Tetragonal Er2Ni2Tl from first principles

The starting structure is that of Tm2Ni2Sn (P4/mbm), with Tm replaced by Er, and Sn replaced by Tl.

VASP relaxed the atoms and the lattice in PBE, with PBE PAW potentials (Ni_pv, Er_3, Tl_d), a 520 eV cutoff, Gaussian smearing of 0.1 eV and 4×4×8 k-points along the computed cell's own vectors. The spins are collinear and spin–orbit coupling is left out, so no moment has an orbital part. An atom's moment is the part within a sphere round it, so the atoms' moments needn't add up to the cell's.

Computing times, on virtual CPUs of a shared server
Method | k-points | Work | Runs | Total CPU time
PBE (VASP) | 4×4×8 | 1 cell of 10 atoms, relaxed | 7 | 11 h
A total includes any relaxation, mostly from another method's geometry, and further runs for band edges, spin states, other properties or references, whose cells and meshes can differ.

The 4f electrons of Er are frozen in the core, as in Er³⁺, so no computed moment includes theirs. By Hund's rules the free ion has 9 μB, from spin and orbit together, and a crystal's field can lower that. The PBE formation energy is against the pure elements, each relaxed by the same method, and has no fitted corrections. In a test on known compounds, such values lay typically 0.05 eV per atom from measured enthalpies, and over 0.18 in one case of ten. It doesn't show whether the crystal is stable against other compounds.

The crystal is tetragonal (P4/mbm). Its 10-atom cell in JSON:
{"lattice_angstrom": [[7.4505, 0.0, 0.0], [0.0, 7.4505, 0.0], [0.0, 0.0, 3.5518]], "species": ["Ni", "Ni", "Ni", "Ni", "Er", "Er", "Er", "Er", "Tl", "Tl"], "fractional": [[0.8829, 0.3829, 0.0], [0.1171, 0.6171, 0.0], [0.3829, 0.1171, 0.0], [0.6171, 0.8829, 0.0], [0.6745, 0.1745, 0.5], [0.3255, 0.8255, 0.5], [0.1745, 0.3255, 0.5], [0.8255, 0.6745, 0.5], [0.5, 0.5, 0.0], [0.0, 0.0, 0.0]]}

Spin moments in μB, without the 4f electrons of Er, in the same order of atoms:
PBE: 0.00 0.00 0.00 0.00 0.00 0.00 0.00 0.00 0.00 0.00

Property | Method and value
Net spin moment of the 10-atom cell, without the 4f electrons of Er | PBE gives 0.00 μB
Formation energy | PBE gives −0.446 eV/atom
Volume | PBE gives 19.72 Å³ per atom

In PBE the state given has no atom with a moment of 0.1 μB or more, and no gap or one of under 0.1 eV. Its spins started with sizes of 1.5 μB on Ni. The crystal was first relaxed from a start with parallel spins, and two other patterns of signs were then tried at that geometry. Both ended with much the same moments as the first. An order that wasn't tried may lie lower. The relaxation kept the symmetry of the atoms and their starting spins. Any distortions of under 0.02 Å were then averaged out.